Relaxed structures: Au8In2Bi

Biaxial strain was applied to Au8In2Bi in the (100) plane. Positive strain is tensile. Indices refer to the conventional cell of the ordered crystal (P-1). The atoms and the rest of the lattice relaxed, so that the only stress is the imposed one.

Au8In2Bi (P-1), relaxed in PBEsol (VASP) (doubtful: two programs disagree under PBEsol):
{"group": "P-1", "cell": {"a": 5.191, "b": 5.666, "c": 7.918, "alpha": 109.2, "beta": 100.04, "gamma": 91.19}, "sites": [["Au", "2i", 0.216, 0.8167, 0.6543], ["Au", "2i", 0.2918, 0.4208, 0.3337], ["Au", "2i", 0.2972, 0.9186, 0.3353], ["Au", "2i", 0.4923, 0.7407, 0.9965], ["Bi", "1a", 0, 0, 0], ["In", "2i", 0.1969, 0.3341, 0.6881]]}

Au8In2Bi (P-1), -1.6% biaxial strain in the (100) plane, relaxed in r2SCAN (VASP):
{"group": "P-1", "cell": {"a": 5.477, "b": 5.628, "c": 7.892, "alpha": 108.96, "beta": 101.53, "gamma": 90.8}, "sites": [["Au", "2i", 0.259, 0.8228, 0.6663], ["Au", "2i", 0.2673, 0.4072, 0.3401], ["Au", "2i", 0.2889, 0.9, 0.3332], ["Au", "2i", 0.4993, 0.2568, 0.9997], ["Bi", "1a", 0, 0, 0], ["In", "2i", 0.1875, 0.3334, 0.6857]]}

Au8In2Bi (P-1), -1.6% biaxial strain in the (100) plane, relaxed in PBEsol (VASP):
{"group": "P-1", "cell": {"a": 5.355, "b": 5.574, "c": 7.794, "alpha": 109.26, "beta": 100.73, "gamma": 90.47}, "sites": [["Au", "2i", 0.2329, 0.8233, 0.6603], ["Au", "2i", 0.2852, 0.4129, 0.3362], ["Au", "2i", 0.2977, 0.908, 0.3329], ["Au", "2i", 0.4989, 0.7428, 0.9974], ["Bi", "1a", 0, 0, 0], ["In", "2i", 0.1873, 0.3357, 0.6851]]}

Au8In2Bi (P-1), -0.8% biaxial strain in the (100) plane, relaxed in r2SCAN (VASP):
{"group": "P-1", "cell": {"a": 5.347, "b": 5.674, "c": 7.953, "alpha": 108.95, "beta": 100.9, "gamma": 91.07}, "sites": [["Au", "2i", 0.2376, 0.8195, 0.6605], ["Au", "2i", 0.277, 0.4117, 0.3378], ["Au", "2i", 0.2939, 0.9058, 0.3336], ["Au", "2i", 0.4956, 0.7405, 0.9963], ["Bi", "1a", 0, 0, 0], ["In", "2i", 0.1931, 0.3331, 0.6872]]}

Au8In2Bi (P-1), -0.8% biaxial strain in the (100) plane, relaxed in PBEsol (VASP):
{"group": "P-1", "cell": {"a": 5.268, "b": 5.62, "c": 7.855, "alpha": 109.24, "beta": 100.38, "gamma": 90.79}, "sites": [["Au", "2i", 0.2238, 0.8203, 0.6573], ["Au", "2i", 0.2882, 0.4166, 0.335], ["Au", "2i", 0.2975, 0.9131, 0.3343], ["Au", "2i", 0.4956, 0.7419, 0.997], ["Bi", "1a", 0, 0, 0], ["In", "2i", 0.1928, 0.3353, 0.6867]]}

Au8In2Bi (P-1), +0.8% biaxial strain in the (100) plane, relaxed in r2SCAN (VASP):
{"group": "P-1", "cell": {"a": 5.158, "b": 5.766, "c": 8.081, "alpha": 108.95, "beta": 100.07, "gamma": 90.95}, "sites": [["Au", "2i", 0.2108, 0.8135, 0.6503], ["Au", "2i", 0.2905, 0.4213, 0.3331], ["Au", "2i", 0.2978, 0.9183, 0.3349], ["Au", "2i", 0.4915, 0.7377, 0.9946], ["Bi", "1a", 0, 0, 0], ["In", "2i", 0.2004, 0.3345, 0.692]]}

Au8In2Bi (P-1), +0.8% biaxial strain in the (100) plane, relaxed in PBEsol (VASP):
{"group": "P-1", "cell": {"a": 5.128, "b": 5.71, "c": 7.983, "alpha": 109.25, "beta": 100.03, "gamma": 91.06}, "sites": [["Au", "2i", 0.2123, 0.8161, 0.6525], ["Au", "2i", 0.2927, 0.4219, 0.3335], ["Au", "2i", 0.2974, 0.9198, 0.3354], ["Au", "2i", 0.4921, 0.7395, 0.9962], ["Bi", "1a", 0, 0, 0], ["In", "2i", 0.1993, 0.3349, 0.6892]]}

Au8In2Bi (P-1), +1.6% biaxial strain in the (100) plane, relaxed in r2SCAN (VASP) (doubtful: two programs disagree under PBEsol):
{"group": "P-1", "cell": {"a": 5.095, "b": 5.812, "c": 8.145, "alpha": 108.95, "beta": 99.94, "gamma": 90.81}, "sites": [["Au", "2i", 0.2045, 0.8119, 0.6468], ["Au", "2i", 0.2933, 0.4223, 0.3321], ["Au", "2i", 0.3002, 0.9194, 0.3343], ["Au", "2i", 0.4911, 0.736, 0.9937], ["Bi", "1a", 0, 0, 0], ["In", "2i", 0.2009, 0.3351, 0.694]]}

Au8In2Bi (P-1), +1.6% biaxial strain in the (100) plane, relaxed in PBEsol (VASP) (doubtful: two programs disagree under PBEsol):
{"group": "P-1", "cell": {"a": 5.071, "b": 5.756, "c": 8.046, "alpha": 109.25, "beta": 100.07, "gamma": 90.91}, "sites": [["Au", "2i", 0.2093, 0.8156, 0.6508], ["Au", "2i", 0.2933, 0.4222, 0.3333], ["Au", "2i", 0.298, 0.9198, 0.335], ["Au", "2i", 0.492, 0.7379, 0.9956], ["Bi", "1a", 0, 0, 0], ["In", "2i", 0.201, 0.3354, 0.6901]]}

Au8In2Bi (P-1), +1.6% biaxial strain in the (100) plane, other dimensions held, relaxed in r2SCAN (VASP):
{"group": "P-1", "cell": {"a": 5.238, "b": 5.812, "c": 8.145, "alpha": 108.96, "beta": 100.48, "gamma": 91.16}, "sites": [["Au", "2i", 0.2211, 0.8126, 0.6527], ["Au", "2i", 0.2835, 0.417, 0.3359], ["Au", "2i", 0.2975, 0.913, 0.3349], ["Au", "2i", 0.491, 0.7369, 0.9928], ["Bi", "1a", 0, 0, 0], ["In", "2i", 0.2, 0.3323, 0.6921]]}

Au8In2Bi (P-1), +1.6% biaxial strain in the (100) plane, other dimensions held, relaxed in PBEsol (VASP):
{"group": "P-1", "cell": {"a": 5.196, "b": 5.756, "c": 8.046, "alpha": 109.25, "beta": 100.25, "gamma": 91.13}, "sites": [["Au", "2i", 0.2171, 0.8164, 0.6535], ["Au", "2i", 0.2901, 0.4187, 0.3355], ["Au", "2i", 0.298, 0.9159, 0.3352], ["Au", "2i", 0.4922, 0.7392, 0.9951], ["Bi", "1a", 0, 0, 0], ["In", "2i", 0.1989, 0.3343, 0.6888]]}
